Relaxed structures: CaClI

In CaClI, every Ca atom was replaced by Sr or Cd. Each began in the structure of CaClI, and the atoms and the lattice relaxed within its symmetry.

CaClI (C2/m), relaxed in r2SCAN+D3(BJ) (VASP):
{"group": "C2/m", "cell": {"a": 13.924, "b": 4.322, "c": 7.34, "beta": 111.06}, "sites": [["Ca", "4i", 0.2477, 0, 0.2608], ["Cl", "4i", 0.1487, 0.5, 0.3437], ["I", "4i", 0.1083, 0, 0.8191]]}

CaClI (C2/m), relaxed in rev-vdW-DF2 (Quantum ESPRESSO):
{"group": "C2/m", "cell": {"a": 13.947, "b": 4.309, "c": 7.318, "beta": 111.08}, "sites": [["Ca", "4i", 0.2479, 0, 0.2607], ["Cl", "4i", 0.1482, 0.5, 0.3428], ["I", "4i", 0.1079, 0, 0.8184]]}

CaClI (C2/m), relaxed in vdW-DF2 (VASP):
{"group": "C2/m", "cell": {"a": 14.21, "b": 4.416, "c": 7.5, "beta": 111.54}, "sites": [["Ca", "4i", 0.2485, 0, 0.2618], ["Cl", "4i", 0.1498, 0.5, 0.3421], ["I", "4i", 0.1079, 0, 0.8185]]}

CaClI (C2/m), relaxed in r2SCAN+rVV10 (VASP):
{"group": "C2/m", "cell": {"a": 13.88, "b": 4.321, "c": 7.337, "beta": 110.74}, "sites": [["Ca", "4i", 0.2465, 0, 0.2599], ["Cl", "4i", 0.1482, 0.5, 0.346], ["I", "4i", 0.1083, 0, 0.8193]]}

CaClI (C2/m), relaxed in PBEsol+D3(BJ) (SIESTA):
{"group": "C2/m", "cell": {"a": 13.475, "b": 4.234, "c": 7.126, "beta": 113.28}, "sites": [["Ca", "4i", 0.249, 0, 0.2607], ["Cl", "4i", 0.1426, 0.5, 0.3297], ["I", "4i", 0.1008, 0, 0.8048]]}

SrClI (C2/m), relaxed in rev-vdW-DF2 (Quantum ESPRESSO):
{"group": "C2/m", "cell": {"a": 11.495, "b": 4.757, "c": 8.125, "beta": 103.04}, "sites": [["Cl", "4i", 0.1314, 0, 0.4135], ["I", "4i", 0.1146, 0.5, 0.8394], ["Sr", "4i", 0.2001, 0.5, 0.2613]]}

SrClI (C2/m), relaxed in vdW-DF2 (VASP):
{"group": "C2/m", "cell": {"a": 11.772, "b": 4.877, "c": 8.344, "beta": 103.22}, "sites": [["Cl", "4i", 0.1327, 0, 0.4114], ["I", "4i", 0.1143, 0.5, 0.8406], ["Sr", "4i", 0.2017, 0.5, 0.2624]]}

SrClI (C2/m), relaxed in r2SCAN+rVV10 (VASP):
{"group": "C2/m", "cell": {"a": 11.477, "b": 4.772, "c": 8.131, "beta": 103.08}, "sites": [["Cl", "4i", 0.1317, 0, 0.4141], ["I", "4i", 0.1149, 0.5, 0.8385], ["Sr", "4i", 0.1989, 0.5, 0.2613]]}

SrClI (C2/m), relaxed in PBEsol+D3(BJ) (SIESTA):
{"group": "C2/m", "cell": {"a": 11.208, "b": 4.663, "c": 7.919, "beta": 102.9}, "sites": [["Cl", "4i", 0.1263, 0, 0.4159], ["I", "4i", 0.1144, 0.5, 0.8364], ["Sr", "4i", 0.1979, 0.5, 0.2607]]}

CdClI (C2/m), relaxed in r2SCAN+D3(BJ) (VASP):
{"group": "C2/m", "cell": {"a": 13.868, "b": 4.114, "c": 6.868, "beta": 110.85}, "sites": [["Cd", "4i", 0.2478, 0.5, 0.7453], ["Cl", "4i", 0.1468, 0.5, 0.3391], ["I", "4i", 0.1098, 0, 0.82]]}

CdClI (C2/m), relaxed in vdW-DF2 (VASP):
{"group": "C2/m", "cell": {"a": 14.27, "b": 4.303, "c": 7.145, "beta": 112.48}, "sites": [["Cd", "4i", 0.2457, 0.5, 0.743], ["Cl", "4i", 0.1463, 0.5, 0.3342], ["I", "4i", 0.1076, 0, 0.8158]]}

CdClI (C2/m), relaxed in r2SCAN+rVV10 (VASP):
{"group": "C2/m", "cell": {"a": 13.872, "b": 4.114, "c": 6.865, "beta": 110.74}, "sites": [["Cd", "4i", 0.2481, 0, 0.7456], ["Cl", "4i", 0.1467, 0, 0.3394], ["I", "4i", 0.1097, 0.5, 0.82]]}

CdClI (C2/m), relaxed in PBEsol+D3(BJ) (SIESTA):
{"group": "C2/m", "cell": {"a": 13.4, "b": 4.049, "c": 6.727, "beta": 113.23}, "sites": [["Cd", "4i", 0.2455, 0, 0.7442], ["Cl", "4i", 0.1408, 0, 0.3233], ["I", "4i", 0.1021, 0.5, 0.8054]]}

SrClI (C2/m), held on the lattice of CaClI, relaxed in r2SCAN+D3(BJ) (VASP):
{"group": "C2/m", "cell": {"a": 13.926, "b": 4.322, "c": 7.339, "beta": 111.06}, "sites": [["Cl", "4i", 0.1374, 0.5, 0.3417], ["I", "4i", 0.0972, 0, 0.803], ["Sr", "4i", 0.2431, 0, 0.2526]]}

SrClI (C2/m), held on the lattice of CaClI, relaxed in rev-vdW-DF2 (Quantum ESPRESSO):
{"group": "C2/m", "cell": {"a": 13.941, "b": 4.31, "c": 7.318, "beta": 111.03}, "sites": [["Cl", "4i", 0.1373, 0.5, 0.3399], ["I", "4i", 0.0962, 0, 0.8036], ["Sr", "4i", 0.2445, 0, 0.253]]}

SrClI (C2/m), held on the lattice of CaClI, relaxed in vdW-DF2 (VASP):
{"group": "C2/m", "cell": {"a": 14.197, "b": 4.416, "c": 7.501, "beta": 111.43}, "sites": [["Cl", "4i", 0.139, 0.5, 0.3378], ["I", "4i", 0.0959, 0, 0.8055], ["Sr", "4i", 0.2462, 0, 0.2546]]}

SrClI (C2/m), held on the lattice of CaClI, relaxed in r2SCAN+rVV10 (VASP):
{"group": "C2/m", "cell": {"a": 13.881, "b": 4.317, "c": 7.334, "beta": 110.85}, "sites": [["Cl", "4i", 0.1367, 0.5, 0.3437], ["I", "4i", 0.0971, 0, 0.8024], ["Sr", "4i", 0.2419, 0, 0.2519]]}

SrClI (C2/m), held on the lattice of CaClI, relaxed in PBEsol+D3(BJ) (SIESTA):
{"group": "C2/m", "cell": {"a": 13.456, "b": 4.236, "c": 7.123, "beta": 113.11}, "sites": [["Cl", "4i", 0.1307, 0.5, 0.3284], ["I", "4i", 0.0914, 0, 0.7885], ["Sr", "4i", 0.2432, 0, 0.2517]]}
